Orthorhombic Y2TaAs3O from first principles

Y2TaAs3O was modelled from La2TaN3O (Immm) by replacing La by Y, then replacing N by As.

We optimised the atoms and lattice with plane-wave r2SCAN in our DFT code, keeping the symmetry. For comparison we relaxed it with the hybrid HSE06 (our DFT code), PBEsol (our DFT code) and the machine-learned potential SevenNet-0.

Computing times, on virtual CPUs of a shared AMD EPYC server
Method | k-points | One run
r2SCAN (our DFT code) | 9×9×9 | 77 s on 1 CPU
r2SCAN (VASP) | 9×9×9 | not given
PBEsol (our DFT code) | 9×9×9 | 55 s on 1 CPU
LAK (VASP) | 9×9×9 | not given
MVS (VASP) | 9×9×9 | not given
HSE06 (our DFT code) | 9×9×9 | 36 s on 16 CPUs
SevenNet-0 | n/a | under 1 s on 1 CPU
One run is the wall time to compute the 7-atom cell from scratch, at fixed geometry with those k-points, plus any analysis of its bands, orbitals and charges, which differs between methods.

The cell's proportions changed by 25% as it relaxed. A machine-learned potential finds that this structure, once disturbed, distorts and gains at least 132 meV per atom. HSE06 tends to make a metal's bands too wide and its moments too large, so a GGA is often nearer to measurement. The density of states is a broadened average over interpolated bands, and can be 20% or more from the value at the Fermi level itself.

The crystal is orthorhombic (Immm). Its primitive cell in extended XYZ format, in Å:
7
Lattice="-3.9062 0 0 0 4.912 0 1.9531 -2.456 -7.7472" pbc="T T T"
As 0 2.456 0
As -1.953 2.456 -5.104
As 0 0 -2.644
O -1.953 0 0
Y -1.953 2.456 -2.289
Y 0 0 -5.458
Ta 0 0 0

Formation energy (eV/atom): r2SCAN gives −1.486, HSE06 gives −1.425, PBEsol gives −1.293, SevenNet-0 gives −1.333
Volume per atom (Å³): r2SCAN gives 21.24, HSE06 gives 21.14, PBEsol gives 20.74, SevenNet-0 gives 21.69
Bulk modulus (GPa): HSE06 gives 110, PBEsol gives 109, SevenNet-0 gives 93
Density of states at E_F (states/eV per atom): r2SCAN gives 0.10, HSE06 gives 0.07, PBEsol gives 0.17
Shear modulus (GPa): HSE06 gives 50, PBEsol gives 40, SevenNet-0 gives 29
Debye temperature from elasticity (K): HSE06 gives 327, PBEsol gives 295, SevenNet-0 gives 253

It has no band gap in r2SCAN, and the states at the Fermi level are mainly As p, Y d and Ta d. It has none in HSE06 either.

At 0 K, PBEsol finds it unstable, with imaginary vibration at the zone centre (down to 88i cm⁻¹).